Relaxed structures: ZrZn3

One point defect at a time was put into ZrZn3: Zn vacancy; Zn-on-Zr antisite. The perfect cell has 32 atoms. Its lattice was held, and the atoms relaxed.

A neutral Zn vacancy in ZrZn3 (Pm-3m), 32-atom cell, relaxed in r2SCAN:
{"group": "P4/mmm", "cell": {"a": 8.068, "c": 8.068}, "sites": [["Zn", "1b", 0, 0, 0.5], ["Zn", "1c", 0.5, 0.5, 0], ["Zn", "1d", 0.5, 0.5, 0.5], ["Zn", "2e", 0, 0.5, 0.5], ["Zn", "2f", 0, 0.5, 0], ["Zn", "8s", 0, 0.2731, 0.2544], ["Zn", "8t", 0.2607, 0.5, 0.2472], ["Zr", "4j", 0.2415, 0.2415, 0], ["Zr", "4k", 0.2505, 0.2505, 0.5]]}

A neutral Zn vacancy in ZrZn3 (Pm-3m), 32-atom cell, relaxed in PBEsol:
{"group": "P4/mmm", "cell": {"a": 8.009, "c": 8.009}, "sites": [["Zn", "1b", 0, 0, 0.5], ["Zn", "1c", 0.5, 0.5, 0], ["Zn", "1d", 0.5, 0.5, 0.5], ["Zn", "2e", 0, 0.5, 0.5], ["Zn", "2f", 0, 0.5, 0], ["Zn", "8s", 0, 0.2708, 0.2553], ["Zn", "8t", 0.2601, 0.5, 0.2464], ["Zr", "4j", 0.2396, 0.2396, 0], ["Zr", "4k", 0.2508, 0.2508, 0.5]]}

A neutral Zn-on-Zr antisite in ZrZn3 (Pm-3m), 32-atom cell, relaxed in r2SCAN:
{"group": "Pm-3m", "cell": {"a": 8.068}, "sites": [["Zn", "1a", 0, 0, 0], ["Zn", "12i", 0, 0.2474, 0.2474], ["Zn", "12j", 0.2496, 0.2496, 0.5], ["Zr", "1b", 0.5, 0.5, 0.5], ["Zr", "3c", 0, 0.5, 0.5], ["Zr", "3d", 0, 0, 0.5]]}

A neutral Zn-on-Zr antisite in ZrZn3 (Pm-3m), 32-atom cell, relaxed in PBEsol:
{"group": "Pm-3m", "cell": {"a": 8.009}, "sites": [["Zn", "1a", 0, 0, 0], ["Zn", "12i", 0, 0.2476, 0.2476], ["Zn", "12j", 0.2497, 0.2497, 0.5], ["Zr", "1b", 0.5, 0.5, 0.5], ["Zr", "3c", 0, 0.5, 0.5], ["Zr", "3d", 0, 0, 0.5]]}
